Relaxed structures: Ti

In pure Ti, every Ti atom was replaced by Nb or Ta. Each began in the structure of Ti, and the atoms and the lattice relaxed within its symmetry.

Ti (P63/mmc), relaxed in r2SCAN (VASP):
{"group": "P6_3/mmc", "cell": {"a": 2.936, "c": 4.637}, "sites": [["Ti", "2c", "1/3", "2/3", 0.25]]}

Ti (P63/mmc), relaxed in mBEEF (VASP):
{"group": "P6_3/mmc", "cell": {"a": 2.925, "c": 4.609}, "sites": [["Ti", "2c", "1/3", "2/3", 0.25]]}

Ti (P63/mmc), relaxed in SCAN (GPAW):
{"group": "P6_3/mmc", "cell": {"a": 2.929, "c": 4.626}, "sites": [["Ti", "2c", "1/3", "2/3", 0.25]]}

Ti (P63/mmc), relaxed in HSE06 (VASP):
{"group": "P6_3/mmc", "cell": {"a": 2.92, "c": 4.612}, "sites": [["Ti", "2c", "1/3", "2/3", 0.25]]}

Nb (P63/mmc), unstable to distortion according to a learned potential, relaxed in r2SCAN (VASP):
{"group": "P6_3/mmc", "cell": {"a": 2.857, "c": 5.235}, "sites": [["Nb", "2c", "1/3", "2/3", 0.25]]}

Nb (P63/mmc), unstable to distortion according to a learned potential, relaxed in mBEEF (VASP):
{"group": "P6_3/mmc", "cell": {"a": 2.829, "c": 5.227}, "sites": [["Nb", "2c", "1/3", "2/3", 0.25]]}

Nb (P63/mmc), unstable to distortion according to a learned potential, relaxed in SCAN (GPAW):
{"group": "P6_3/mmc", "cell": {"a": 2.838, "c": 5.277}, "sites": [["Nb", "2c", "1/3", "2/3", 0.25]]}

Nb (P63/mmc), unstable to distortion according to a learned potential, relaxed in HSE06 (VASP):
{"group": "P6_3/mmc", "cell": {"a": 2.844, "c": 5.218}, "sites": [["Nb", "2c", "1/3", "2/3", 0.25]]}

Nb (P63/mmc), unstable to distortion according to a learned potential, relaxed in AM05 (SIESTA):
{"group": "P6_3/mmc", "cell": {"a": 2.841, "c": 5.166}, "sites": [["Nb", "2c", "1/3", "2/3", 0.25]]}

Ta (P63/mmc), unstable to distortion according to a learned potential, relaxed in mBEEF (VASP):
{"group": "P6_3/mmc", "cell": {"a": 2.835, "c": 5.106}, "sites": [["Ta", "2c", "1/3", "2/3", 0.25]]}

Ta (P63/mmc), unstable to distortion according to a learned potential, relaxed in SCAN (GPAW):
{"group": "P6_3/mmc", "cell": {"a": 2.851, "c": 5.133}, "sites": [["Ta", "2c", "1/3", "2/3", 0.25]]}

Ta (P63/mmc), unstable to distortion according to a learned potential, relaxed in HSE06 (VASP):
{"group": "P6_3/mmc", "cell": {"a": 2.884, "c": 5.109}, "sites": [["Ta", "2c", "1/3", "2/3", 0.25]]}

Ta (P63/mmc), unstable to distortion according to a learned potential, relaxed in AM05 (SIESTA):
{"group": "P6_3/mmc", "cell": {"a": 2.87, "c": 5.074}, "sites": [["Ta", "2c", "1/3", "2/3", 0.25]]}
